Crystal record: Gd2Ni12As7 (P-6)

The starting structure is that of Ho2Ni12As7 (P-6), with Ho replaced by Gd.

VASP relaxed the atoms and the lattice in PBE+U, with PBE PAW potentials (Ni_pv, As, Gd), a 520 eV cutoff, Gaussian smearing of 0.1 eV, U = 6 eV on Gd f and 3×3×7 k-points along the computed cell's own vectors. The spins are collinear and spin–orbit coupling is left out, so no moment has an orbital part. An atom's moment is the part within a sphere round it, so the atoms' moments needn't add up to the cell's. In a test, a search of spin orders like the one below ended with antiparallel spins for three in four known antiferromagnets, and with parallel ones for seven in eight ferromagnets.

Computing times, on virtual CPUs of a shared Intel Xeon server
Method | k-points | Work | Runs | Total CPU time
PBE+U (VASP) | 3×3×7 | 1 cell of 21 atoms, relaxed | 6 | 15 h
A total includes any relaxation, mostly from another method's geometry, and further runs for band edges, spin states, other properties or references, whose cells and meshes can differ.

The PBE+U formation energy is against the pure elements, each relaxed by the same method, and has no fitted corrections. In a test on known compounds, such values lay typically 0.05 eV per atom from measured enthalpies, and over 0.18 in one case of ten. It doesn't show whether the crystal is stable against other compounds.

The crystal is hexagonal (P-6). Its 21-atom cell in JSON:
{"lattice_angstrom": [[9.3626, 0.0, 0.0], [-4.6813, 8.1083, 0.0], [0.0, 0.0, 3.856]], "species": ["Ni", "Ni", "Ni", "Ni", "Ni", "Ni", "Ni", "Ni", "Ni", "Ni", "Ni", "Ni", "As", "As", "As", "As", "As", "As", "As", "Gd", "Gd"], "fractional": [[0.0565, 0.438, 0.0], [0.562, 0.6185, 0.0], [0.3815, 0.9435, 0.0], [0.2795, 0.1501, 0.0], [0.8499, 0.1294, 0.0], [0.8706, 0.7205, 0.0], [0.4244, 0.3761, 0.5], [0.6239, 0.0483, 0.5], [0.9517, 0.5756, 0.5], [0.0955, 0.2079, 0.5], [0.7921, 0.8876, 0.5], [0.1124, 0.9045, 0.5], [0.2869, 0.4022, 0.0], [0.5978, 0.8847, 0.0], [0.1153, 0.7131, 0.0], [0.4047, 0.1064, 0.5], [0.8936, 0.2983, 0.5], [0.7017, 0.5953, 0.5], [0.0, 0.0, 0.0], [0.6667, 0.3333, 0.0], [0.3333, 0.6667, 0.5]]}

Spin moments in μB, in the same order of atoms:
PBE+U: 0.00 0.00 0.00 0.00 0.00 0.00 0.00 0.00 0.00 0.00 0.00 0.00 0.01 0.01 0.01 −0.01 −0.01 −0.01 0.00 6.90 −6.90

Property | Method and value
Net spin moment of the 21-atom cell | PBE+U gives 0.00 μB
Formation energy | PBE+U gives −0.523 eV/atom
Volume | PBE+U gives 13.94 Å³ per atom

In PBE+U the state given has antiparallel spins that cancel, and no gap or one of under 0.1 eV. Its spins started with sizes of 7 μB on Gd. The crystal was first relaxed from a start with the spin of Gd opposed to those of the 3d metals, and two other patterns of signs were then tried at that geometry. The lower lay 3 meV per atom of Gd below the first state, so it was relaxed in its turn and is the one given. The first had parallel spins, with a net moment of 14.14 μB for this cell. So small a difference leaves the true order open. The relaxation kept the symmetry of the atoms and their starting spins. Any distortions of under 0.02 Å were then averaged out.